YZr2Ga (Cmcm)

The starting structure is a calculated one from the Alexandria database (agm005780184).

Method
Our DFT code relaxed the cell in r2SCAN, with our DFT code's soft PAW datasets, plane waves to 500 eV, Gaussian smearing of 0.1 eV. That geometry also served for the hybrid HSE06 (our DFT code). A copy was also relaxed with PBEsol (our DFT code) and the machine-learned potential PET-OMAD-S.

Computing times, on virtual CPUs of a shared AMD EPYC server
Method | k-points | One run
r2SCAN (our DFT code) | 8×8×8 | 1.7 min on 1 CPU
r2SCAN (VASP) | 8×8×8 | not given
PBEsol (our DFT code) | 8×8×8 | 74 s on 1 CPU
SCAN+rVV10 (VASP) | 8×8×8 | not given
r2SCAN+SOC (our DFT code) | 8×8×8 | 75 s on 4 CPUs
HSE12s (our DFT code) | 8×8×8 | 2.2 min on 12 CPUs
HSE06 (our DFT code) | 8×8×8 | 67 s on 12 CPUs
PET-OMAD-S | n/a | under 1 s on 1 CPU
One run is the wall time to compute the 8-atom cell from scratch, at fixed geometry with those k-points, plus any analysis of its bands, orbitals and charges, which differs between methods.

HSE06 tends to make a metal's bands too wide and its moments too large, so a GGA is often nearer to measurement. The density of states is a broadened average over interpolated bands, and can be 20% or more from the value at the Fermi level itself.

Structure
The crystal is orthorhombic (Cmcm). Its primitive cell in JSON:
{"lattice_angstrom": [[0.0, 0.0, -4.2425], [-4.3121, 0.0, 0.0], [-2.1561, 10.3578, 0.0]], "species": ["Ga", "Ga", "Y", "Y", "Zr", "Zr", "Zr", "Zr"], "fractional": [[0.75, 0.6583, 0.6834], [0.25, 0.3417, 0.3166], [0.75, 0.8062, 0.3875], [0.25, 0.1938, 0.6125], [0.75, 0.4439, 0.1122], [0.25, 0.5561, 0.8878], [0.75, 0.0589, 0.8822], [0.25, 0.9411, 0.1178]]}

Stability
At 0 K, PBEsol finds no imaginary vibration at the zone centre.

Properties
Property | r2SCAN | HSE06 | PBEsol | PET-OMAD-S
Formation energy (eV/atom) | −0.377 | n/a | −0.351 | −0.360
Volume per atom (Å³) | 23.69 | n/a | 22.69 | 22.78
Bulk modulus (GPa) | n/a | n/a | 80 | 69
Density of states at E_F (states/eV per atom) | 1.05 | 0.89 | 1.03 | n/a
Shear modulus (GPa) | n/a | n/a | 31 | 28
Debye temperature from elasticity (K) | n/a | n/a | 263 | 252

It has no band gap in r2SCAN. It has none in HSE12s or HSE06 either.